Relaxed structures: WSi2

Films of WSi2 with (001) faces were cut to different thicknesses. Each has the bulk's composition, and bare surfaces. The in-plane lattice was held at the bulk's, and all atoms relaxed.

The (001) surface of WSi2 (I4/mmm), 15.7 Å film, relaxed in PBEsol (GPAW):
12
Lattice="3.2065 0 0 0 3.2065 0 0 0 27.3331" pbc="T T F"
Si 0 0 6.565
W 1.603 1.603 7.824
Si 0 0 9.097
Si 1.603 1.603 10.392
W 0 0 11.707
Si 1.603 1.603 12.998
Si 0 0 14.335
W 1.603 1.603 15.626
Si 0 0 16.941
Si 1.603 1.603 18.236
W 0 0 19.509
Si 1.603 1.603 20.768
